Relaxed structures: Ba2Cu3S5

Biaxial strain was applied to Ba2Cu3S5 in the (001) plane. Positive strain is tensile. Indices refer to the conventional cell of the ordered crystal (Cmmm). The atoms and the rest of the lattice relaxed, so that the only stress is the imposed one.

Ba2Cu3S5 (Cmmm), relaxed in N12 (VASP):
{"group": "Cmmm", "cell": {"a": 4.582, "b": 23.482, "c": 4.315}, "sites": [["Ba", "4i", 0, 0.1021, 0], ["Cu", "2c", 0, 0.5, 0.5], ["Cu", "4j", 0, 0.3031, 0.5], ["S", "2d", 0, 0, 0.5], ["S", "4j", 0, 0.2092, 0.5], ["S", "4j", 0, 0.3973, 0.5]]}

Ba2Cu3S5 (Cmmm), relaxed in HISS (our DFT code) (doubtful: it relaxed to a cell whose proportions differ from the given one's by over 8%):
{"group": "Cmmm", "cell": {"a": 4.452, "b": 25.906, "c": 4.315}, "sites": [["Ba", "4i", 0, 0.096, 0], ["Cu", "2c", 0, 0.5, 0.5], ["Cu", "4j", 0, 0.3008, 0.5], ["S", "2d", 0, 0, 0.5], ["S", "4j", 0, 0.2163, 0.5], ["S", "4j", 0, 0.3854, 0.5]]}

Ba2Cu3S5 (Cmmm), relaxed in WC (SIESTA):
{"group": "Cmmm", "cell": {"a": 4.666, "b": 23.405, "c": 4.298}, "sites": [["Ba", "4i", 0, 0.1028, 0], ["Cu", "2c", 0, 0.5, 0.5], ["Cu", "4j", 0, 0.303, 0.5], ["S", "2d", 0, 0, 0.5], ["S", "4j", 0, 0.2076, 0.5], ["S", "4j", 0, 0.3988, 0.5]]}

Ba2Cu3S5 (Cmmm), +1% biaxial strain in the (001) plane, relaxed in PBEsol (our DFT code):
{"group": "Cmmm", "cell": {"a": 4.628, "b": 23.634, "c": 4.267}, "sites": [["Ba", "4i", 0, 0.1021, 0], ["Cu", "2c", 0, 0.5, 0.5], ["Cu", "4j", 0, 0.3039, 0.5], ["S", "2d", 0, 0, 0.5], ["S", "4j", 0, 0.2103, 0.5], ["S", "4j", 0, 0.3979, 0.5]]}

Ba2Cu3S5 (Cmmm), +1% biaxial strain in the (001) plane, relaxed in N12 (VASP):
{"group": "Cmmm", "cell": {"a": 4.63, "b": 23.703, "c": 4.291}, "sites": [["Ba", "4i", 0, 0.102, 0], ["Cu", "2c", 0, 0.5, 0.5], ["Cu", "4j", 0, 0.3028, 0.5], ["S", "2d", 0, 0, 0.5], ["S", "4j", 0, 0.2097, 0.5], ["S", "4j", 0, 0.3963, 0.5]]}

Ba2Cu3S5 (Cmmm), +1% biaxial strain in the (001) plane, relaxed in r2SCAN (our DFT code):
{"group": "Cmmm", "cell": {"a": 4.675, "b": 24.037, "c": 4.329}, "sites": [["Ba", "4i", 0, 0.1019, 0], ["Cu", "2c", 0, 0.5, 0.5], ["Cu", "4j", 0, 0.3028, 0.5], ["S", "2d", 0, 0, 0.5], ["S", "4j", 0, 0.2104, 0.5], ["S", "4j", 0, 0.3957, 0.5]]}

Ba2Cu3S5 (Cmmm), +1% biaxial strain in the (001) plane, relaxed in HSE06 (our DFT code):
{"group": "Cmmm", "cell": {"a": 4.64, "b": 24.604, "c": 4.318}, "sites": [["Ba", "4i", 0, 0.0998, 0], ["Cu", "2c", 0, 0.5, 0.5], ["Cu", "4j", 0, 0.3014, 0.5], ["S", "2d", 0, 0, 0.5], ["S", "4j", 0, 0.2116, 0.5], ["S", "4j", 0, 0.3917, 0.5]]}

Ba2Cu3S5 (Cmmm), +1% biaxial strain in the (001) plane, relaxed in HISS (our DFT code) (doubtful: it relaxed to a cell whose proportions differ from the given one's by over 8%):
{"group": "Cmmm", "cell": {"a": 4.495, "b": 26.176, "c": 4.29}, "sites": [["Ba", "4i", 0, 0.0961, 0], ["Cu", "2c", 0, 0.5, 0.5], ["Cu", "4j", 0, 0.3003, 0.5], ["S", "2d", 0, 0, 0.5], ["S", "4j", 0, 0.2167, 0.5], ["S", "4j", 0, 0.3843, 0.5]]}

Ba2Cu3S5 (Cmmm), +1% biaxial strain in the (001) plane, relaxed in WC (SIESTA):
{"group": "Cmmm", "cell": {"a": 4.713, "b": 23.637, "c": 4.267}, "sites": [["Ba", "4i", 0, 0.1027, 0], ["Cu", "2c", 0, 0.5, 0.5], ["Cu", "4j", 0, 0.303, 0.5], ["S", "2d", 0, 0, 0.5], ["S", "4j", 0, 0.2083, 0.5], ["S", "4j", 0, 0.3984, 0.5]]}

Ba2Cu3S5 (Cmmm), +2% biaxial strain in the (001) plane, relaxed in PBEsol (our DFT code):
{"group": "Cmmm", "cell": {"a": 4.674, "b": 23.868, "c": 4.241}, "sites": [["Ba", "4i", 0, 0.102, 0], ["Cu", "2c", 0, 0.5, 0.5], ["Cu", "4j", 0, 0.3037, 0.5], ["S", "2d", 0, 0, 0.5], ["S", "4j", 0, 0.2108, 0.5], ["S", "4j", 0, 0.3971, 0.5]]}

Ba2Cu3S5 (Cmmm), +2% biaxial strain in the (001) plane, relaxed in N12 (VASP):
{"group": "Cmmm", "cell": {"a": 4.676, "b": 23.938, "c": 4.267}, "sites": [["Ba", "4i", 0, 0.1019, 0], ["Cu", "2c", 0, 0.5, 0.5], ["Cu", "4j", 0, 0.3023, 0.5], ["S", "2d", 0, 0, 0.5], ["S", "4j", 0, 0.2102, 0.5], ["S", "4j", 0, 0.395, 0.5]]}

Ba2Cu3S5 (Cmmm), +2% biaxial strain in the (001) plane, relaxed in r2SCAN (our DFT code):
{"group": "Cmmm", "cell": {"a": 4.722, "b": 24.275, "c": 4.304}, "sites": [["Ba", "4i", 0, 0.1018, 0], ["Cu", "2c", 0, 0.5, 0.5], ["Cu", "4j", 0, 0.3024, 0.5], ["S", "2d", 0, 0, 0.5], ["S", "4j", 0, 0.2109, 0.5], ["S", "4j", 0, 0.3947, 0.5]]}

Ba2Cu3S5 (Cmmm), +2% biaxial strain in the (001) plane, relaxed in HSE06 (our DFT code):
{"group": "Cmmm", "cell": {"a": 4.685, "b": 24.848, "c": 4.295}, "sites": [["Ba", "4i", 0, 0.0998, 0], ["Cu", "2c", 0, 0.5, 0.5], ["Cu", "4j", 0, 0.301, 0.5], ["S", "2d", 0, 0, 0.5], ["S", "4j", 0, 0.212, 0.5], ["S", "4j", 0, 0.3905, 0.5]]}

Ba2Cu3S5 (Cmmm), +2% biaxial strain in the (001) plane, relaxed in HISS (our DFT code) (doubtful: it relaxed to a cell whose proportions differ from the given one's by over 8%):
{"group": "Cmmm", "cell": {"a": 4.54, "b": 26.435, "c": 4.265}, "sites": [["Ba", "4i", 0, 0.0963, 0], ["Cu", "2c", 0, 0.5, 0.5], ["Cu", "4j", 0, 0.2999, 0.5], ["S", "2d", 0, 0, 0.5], ["S", "4j", 0, 0.217, 0.5], ["S", "4j", 0, 0.3831, 0.5]]}

Ba2Cu3S5 (Cmmm), +2% biaxial strain in the (001) plane, relaxed in WC (SIESTA):
{"group": "Cmmm", "cell": {"a": 4.76, "b": 23.871, "c": 4.238}, "sites": [["Ba", "4i", 0, 0.1026, 0], ["Cu", "2c", 0, 0.5, 0.5], ["Cu", "4j", 0, 0.303, 0.5], ["S", "2d", 0, 0, 0.5], ["S", "4j", 0, 0.209, 0.5], ["S", "4j", 0, 0.3979, 0.5]]}

Ba2Cu3S5 (Cmmm), +3% biaxial strain in the (001) plane, relaxed in PBEsol (our DFT code):
{"group": "Cmmm", "cell": {"a": 4.72, "b": 24.102, "c": 4.216}, "sites": [["Ba", "4i", 0, 0.1018, 0], ["Cu", "2c", 0, 0.5, 0.5], ["Cu", "4j", 0, 0.3033, 0.5], ["S", "2d", 0, 0, 0.5], ["S", "4j", 0, 0.2114, 0.5], ["S", "4j", 0, 0.3961, 0.5]]}

Ba2Cu3S5 (Cmmm), +3% biaxial strain in the (001) plane, relaxed in N12 (VASP):
{"group": "Cmmm", "cell": {"a": 4.722, "b": 24.172, "c": 4.243}, "sites": [["Ba", "4i", 0, 0.1018, 0], ["Cu", "2c", 0, 0.5, 0.5], ["Cu", "4j", 0, 0.3019, 0.5], ["S", "2d", 0, 0, 0.5], ["S", "4j", 0, 0.2108, 0.5], ["S", "4j", 0, 0.3938, 0.5]]}

Ba2Cu3S5 (Cmmm), +3% biaxial strain in the (001) plane, relaxed in r2SCAN (our DFT code):
{"group": "Cmmm", "cell": {"a": 4.768, "b": 24.513, "c": 4.279}, "sites": [["Ba", "4i", 0, 0.1018, 0], ["Cu", "2c", 0, 0.5, 0.5], ["Cu", "4j", 0, 0.302, 0.5], ["S", "2d", 0, 0, 0.5], ["S", "4j", 0, 0.2114, 0.5], ["S", "4j", 0, 0.3935, 0.5]]}

Ba2Cu3S5 (Cmmm), +3% biaxial strain in the (001) plane, relaxed in HSE06 (our DFT code):
{"group": "Cmmm", "cell": {"a": 4.731, "b": 25.091, "c": 4.273}, "sites": [["Ba", "4i", 0, 0.0998, 0], ["Cu", "2c", 0, 0.5, 0.5], ["Cu", "4j", 0, 0.3005, 0.5], ["S", "2d", 0, 0, 0.5], ["S", "4j", 0, 0.2125, 0.5], ["S", "4j", 0, 0.3892, 0.5]]}

Ba2Cu3S5 (Cmmm), +3% biaxial strain in the (001) plane, relaxed in HISS (our DFT code) (doubtful: it relaxed to a cell whose proportions differ from the given one's by over 8%):
{"group": "Cmmm", "cell": {"a": 4.584, "b": 26.694, "c": 4.241}, "sites": [["Ba", "4i", 0, 0.0965, 0], ["Cu", "2c", 0, 0.5, 0.5], ["Cu", "4j", 0, 0.2994, 0.5], ["S", "2d", 0, 0, 0.5], ["S", "4j", 0, 0.2174, 0.5], ["S", "4j", 0, 0.3821, 0.5]]}

Ba2Cu3S5 (Cmmm), +3% biaxial strain in the (001) plane, relaxed in WC (SIESTA):
{"group": "Cmmm", "cell": {"a": 4.807, "b": 24.105, "c": 4.209}, "sites": [["Ba", "4i", 0, 0.1025, 0], ["Cu", "2c", 0, 0.5, 0.5], ["Cu", "4j", 0, 0.3029, 0.5], ["S", "2d", 0, 0, 0.5], ["S", "4j", 0, 0.2096, 0.5], ["S", "4j", 0, 0.3972, 0.5]]}

Ba2Cu3S5 (Cmmm), +3% biaxial strain in the (001) plane, other dimensions held, relaxed in PBEsol (our DFT code):
{"group": "Cmmm", "cell": {"a": 4.72, "b": 24.102, "c": 4.295}, "sites": [["Ba", "4i", 0, 0.1018, 0], ["Cu", "2c", 0, 0.5, 0.5], ["Cu", "4j", 0, 0.3033, 0.5], ["S", "2d", 0, 0, 0.5], ["S", "4j", 0, 0.2112, 0.5], ["S", "4j", 0, 0.3961, 0.5]]}

Ba2Cu3S5 (Cmmm), +3% biaxial strain in the (001) plane, other dimensions held, relaxed in N12 (VASP):
{"group": "Cmmm", "cell": {"a": 4.722, "b": 24.172, "c": 4.314}, "sites": [["Ba", "4i", 0, 0.1019, 0], ["Cu", "2c", 0, 0.5, 0.5], ["Cu", "4j", 0, 0.3019, 0.5], ["S", "2d", 0, 0, 0.5], ["S", "4j", 0, 0.2106, 0.5], ["S", "4j", 0, 0.3938, 0.5]]}

Ba2Cu3S5 (Cmmm), +3% biaxial strain in the (001) plane, other dimensions held, relaxed in r2SCAN (our DFT code):
{"group": "Cmmm", "cell": {"a": 4.768, "b": 24.513, "c": 4.355}, "sites": [["Ba", "4i", 0, 0.1018, 0], ["Cu", "2c", 0, 0.5, 0.5], ["Cu", "4j", 0, 0.302, 0.5], ["S", "2d", 0, 0, 0.5], ["S", "4j", 0, 0.2113, 0.5], ["S", "4j", 0, 0.3935, 0.5]]}

Ba2Cu3S5 (Cmmm), +3% biaxial strain in the (001) plane, other dimensions held, relaxed in HSE06 (our DFT code):
{"group": "Cmmm", "cell": {"a": 4.731, "b": 25.091, "c": 4.342}, "sites": [["Ba", "4i", 0, 0.0998, 0], ["Cu", "2c", 0, 0.5, 0.5], ["Cu", "4j", 0, 0.3005, 0.5], ["S", "2d", 0, 0, 0.5], ["S", "4j", 0, 0.2124, 0.5], ["S", "4j", 0, 0.3893, 0.5]]}

Ba2Cu3S5 (Cmmm), +3% biaxial strain in the (001) plane, other dimensions held, relaxed in HISS (our DFT code) (doubtful: it relaxed to a cell whose proportions differ from the given one's by over 8%):
{"group": "Cmmm", "cell": {"a": 4.584, "b": 26.694, "c": 4.315}, "sites": [["Ba", "4i", 0, 0.0966, 0], ["Cu", "2c", 0, 0.5, 0.5], ["Cu", "4j", 0, 0.2995, 0.5], ["S", "2d", 0, 0, 0.5], ["S", "4j", 0, 0.2174, 0.5], ["S", "4j", 0, 0.3823, 0.5]]}

Ba2Cu3S5 (Cmmm), +3% biaxial strain in the (001) plane, other dimensions held, relaxed in WC (SIESTA):
{"group": "Cmmm", "cell": {"a": 4.807, "b": 24.105, "c": 4.297}, "sites": [["Ba", "4i", 0, 0.1027, 0], ["Cu", "2c", 0, 0.5, 0.5], ["Cu", "4j", 0, 0.3028, 0.5], ["S", "2d", 0, 0, 0.5], ["S", "4j", 0, 0.2093, 0.5], ["S", "4j", 0, 0.3972, 0.5]]}
